Relaxed structures: Fe3ZnC

In Fe3ZnC, a fraction x of the Fe atoms was replaced by Ni. Every composition used one cell of 10 atoms with 6 of these sites, and the atoms and the lattice relaxed.

Fe3ZnC (Pm-3m), spin-polarized, relaxed in HISS:
{"group": "Pm-3m", "cell": {"a": 3.981}, "sites": [["C", "1b", 0.5, 0.5, 0.5], ["Fe", "3c", 0, 0.5, 0.5], ["Zn", "1a", 0, 0, 0]]}

Fe3ZnC (Pm-3m), spin-polarized, relaxed in HSE06:
{"group": "Pm-3m", "cell": {"a": 3.891}, "sites": [["C", "1b", 0.5, 0.5, 0.5], ["Fe", "3c", 0, 0.5, 0.5], ["Zn", "1a", 0, 0, 0]]}

Fe2NiZnC (P4/mmm), spin-polarized, relaxed in r2SCAN:
{"group": "P4/mmm", "cell": {"a": 3.79, "c": 3.788}, "sites": [["C", "1d", 0.5, 0.5, 0.5], ["Fe", "2e", 0, 0.5, 0.5], ["Ni", "1c", 0.5, 0.5, 0], ["Zn", "1a", 0, 0, 0]]}

Fe2NiZnC (P4/mmm), spin-polarized, relaxed in PBEsol:
{"group": "P4/mmm", "cell": {"a": 3.698, "c": 3.764}, "sites": [["C", "1d", 0.5, 0.5, 0.5], ["Fe", "2e", 0, 0.5, 0.5], ["Ni", "1c", 0.5, 0.5, 0], ["Zn", "1a", 0, 0, 0]]}

Fe2NiZnC (P4/mmm), spin-polarized, relaxed in HSE06 (doubtful):
{"group": "P4/mmm", "cell": {"a": 3.86, "c": 3.812}, "sites": [["C", "1d", 0.5, 0.5, 0.5], ["Fe", "2e", 0, 0.5, 0.5], ["Ni", "1c", 0.5, 0.5, 0], ["Zn", "1a", 0, 0, 0]]}

Fe3Ni3Zn2C2 (Fmmm), spin-polarized, relaxed in PBEsol:
{"group": "Fmmm", "cell": {"a": 7.365, "b": 7.425, "c": 7.502}, "sites": [["C", "8h", 0, 0.2496, 0], ["Fe", "4b", 0, 0, 0.5], ["Fe", "8e", 0.25, 0.25, 0], ["Ni", "4a", 0, 0, 0], ["Ni", "8c", 0, 0.25, 0.25], ["Zn", "8d", 0.25, 0, 0.25]]}

Fe3Ni3Zn2C2 (Fmmm), spin-polarized, relaxed in r2SCAN+rVV10:
{"group": "Fmmm", "cell": {"a": 7.522, "b": 7.523, "c": 7.568}, "sites": [["C", "8g", 0.2474, 0, 0], ["Fe", "4b", 0, 0, 0.5], ["Fe", "8d", 0.25, 0, 0.25], ["Ni", "4a", 0, 0, 0], ["Ni", "8e", 0.25, 0.25, 0], ["Zn", "8c", 0, 0.25, 0.25]]}

Fe3Ni3Zn2C2 (Fmmm), spin-polarized, relaxed in HSE06:
{"group": "Fmmm", "cell": {"a": 7.608, "b": 7.63, "c": 7.66}, "sites": [["C", "8h", 0, 0.2456, 0], ["Fe", "4b", 0, 0, 0.5], ["Fe", "8c", 0, 0.25, 0.25], ["Ni", "4a", 0, 0, 0], ["Ni", "8e", 0.25, 0.25, 0], ["Zn", "8d", 0.25, 0, 0.25]]}

FeNi5Zn2C2 (I4/mmm), relaxed in PBEsol:
{"group": "I4/mmm", "cell": {"a": 5.284, "c": 7.337}, "sites": [["C", "4e", 0, 0, 0.2524], ["Fe", "2b", 0, 0, 0.5], ["Ni", "2a", 0, 0, 0], ["Ni", "8f", 0.25, 0.25, 0.25], ["Zn", "4c", 0, 0.5, 0]]}

FeNi5Zn2C2 (I4/mmm), relaxed in HSE06:
{"group": "I4/mmm", "cell": {"a": 5.326, "c": 7.277}, "sites": [["C", "4e", 0, 0, 0.2542], ["Fe", "2b", 0, 0, 0.5], ["Ni", "2a", 0, 0, 0], ["Ni", "8f", 0.25, 0.25, 0.25], ["Zn", "4c", 0, 0.5, 0]]}

Ni3ZnC (Pm-3m), relaxed in HISS:
{"group": "Pm-3m", "cell": {"a": 3.711}, "sites": [["C", "1b", 0.5, 0.5, 0.5], ["Ni", "3c", 0, 0.5, 0.5], ["Zn", "1a", 0, 0, 0]]}
